Relaxed structures: BaPbNb2O6

One point defect at a time was put into BaPbNb2O6: Pb-on-Nb antisite; Ba interstitial; H interstitial. The perfect cell has 30 atoms. Its lattice was held, and the atoms relaxed.

A neutral Pb-on-Nb antisite in BaPbNb2O6 (Fm-3m), 30-atom cell, relaxed in PBEsol (VASP):
30
Lattice="-2.8669 2.8669 4.0544 2.8669 -2.8669 4.0544 5.7337 11.4675 0" pbc="T T T"
Pb 0.008 2.836 1.892
Nb 2.916 5.807 2.01
O 4.224 7.286 2.021
Nb 5.695 8.597 2.037
O 4.307 10.093 2.055
O 1.736 4.313 2.367
O 1.726 1.346 2.657
O 3.312 -0.695 3.731
Pb 2.914 2.931 3.918
Ba 0.083 5.741 3.997
Ba 5.655 11.458 4.044
Ba 5.723 5.738 4.06
O 2.975 5.901 4.069
O 0.027 8.588 4.057
Pb 2.873 8.59 4.113
O 5.624 8.571 4.066
O 2.808 11.399 4.071
O -0.556 3.013 4.197
O 1.562 1.823 5.417
Nb 0.025 2.842 6.036
O 1.402 4.386 6.024
O 1.58 7.308 6.028
O 4.064 9.868 6.042
O 4.285 4.284 6.087
Nb 2.887 5.744 6.07
O 4.336 7.076 6.143
Nb 5.656 8.542 6.085
O 4.341 12.803 6.094
O 6.651 10.196 6.217
Pb 5.743 11.369 8.043

A neutral Ba interstitial in BaPbNb2O6 (Fm-3m), 30-atom cell, relaxed in PBEsol (VASP):
{"group": "I4mm", "cell": {"a": 5.734, "c": 24.326}, "sites": [["Ba", "2a", 0, 0, 0.0482], ["Ba", "2a", 0, 0, 0.1808], ["Ba", "2a", 0, 0, 0.5031], ["Ba", "2a", 0, 0, 0.8166], ["Nb", "4b", 0, 0.5, 0.091], ["Nb", "4b", 0, 0.5, 0.2534], ["Nb", "4b", 0, 0.5, 0.4185], ["O", "4b", 0, 0.5, 0.0048], ["O", "4b", 0, 0.5, 0.1722], ["O", "4b", 0, 0.5, 0.3355], ["O", "8c", 0.2162, 0.2162, 0.413], ["O", "8c", 0.2336, 0.2336, 0.5949], ["O", "8c", 0.2496, 0.2496, 0.2517], ["Pb", "2a", 0, 0, 0.3431], ["Pb", "2a", 0, 0, 0.6657], ["Pb", "2a", 0, 0, 0.9367]]}

A neutral H interstitial in BaPbNb2O6 (Fm-3m), 30-atom cell, relaxed in PBEsol (VASP):
31
Lattice="-2.8669 2.8669 4.0544 2.8669 -2.8669 4.0544 5.7337 11.4675 0" pbc="T T T"
O 1.233 1.025 1.647
O 1.267 4.61 1.866
Nb 5.79 8.574 1.938
Nb 0.164 2.83 1.965
O 4.246 4.334 1.978
Nb 2.862 5.812 1.977
O 4.344 7.182 1.967
O 4.364 10.023 1.953
H 1.946 2.745 2.331
Pb 2.885 8.649 3.948
Ba 0.08 -0.052 3.963
O 2.879 0.076 3.967
O 0.172 2.741 3.978
Ba 0.018 5.779 4.003
O 2.854 5.797 4
Ba 5.763 5.77 3.98
O 5.775 8.578 3.971
O 2.908 11.429 3.969
Pb 2.913 2.948 4.121
O 1.473 -1.421 6.02
O -1.288 1.293 6.024
Nb 0.055 2.806 6.001
O 1.413 4.319 6.022
Nb 2.861 5.807 6.031
O 4.309 7.207 6.002
Nb 5.787 8.595 5.993
O 4.319 9.977 5.965
O 1.497 1.386 6.14
O 4.372 4.457 6.072
Pb 0.113 -0.023 7.948
O 2.896 5.824 8.052
